Relaxed structures: Cs2HgSe2

In Cs2HgSe2, every Se atom was replaced by S or Te. Each began in the structure of Cs2HgSe2, and the atoms and the lattice relaxed within its symmetry.

Cs2HgSe2 (Pbam), relaxed in PBEsol (VASP):
{"group": "Pbam", "cell": {"a": 8.205, "b": 10.286, "c": 4.727}, "sites": [["Cs", "4h", 0.108, 0.3329, 0.5], ["Hg", "2a", 0, 0, 0], ["Se", "4g", 0.2274, 0.5938, 0]]}

Cs2HgS2 (Pbam), relaxed in PBEsol (VASP):
{"group": "Pbam", "cell": {"a": 7.916, "b": 10.098, "c": 4.524}, "sites": [["Cs", "4h", 0.1051, 0.3336, 0.5], ["Hg", "2a", 0, 0, 0], ["S", "4g", 0.2333, 0.5932, 0]]}

Cs2HgTe2 (Pbam), held on the lattice of Cs2HgSe2, relaxed in PBEsol (VASP):
{"group": "Pbam", "cell": {"a": 8.205, "b": 10.286, "c": 4.727}, "sites": [["Cs", "4h", 0.1185, 0.3379, 0.5], ["Hg", "2a", 0, 0, 0], ["Te", "4g", 0.2124, 0.6049, 0]]}
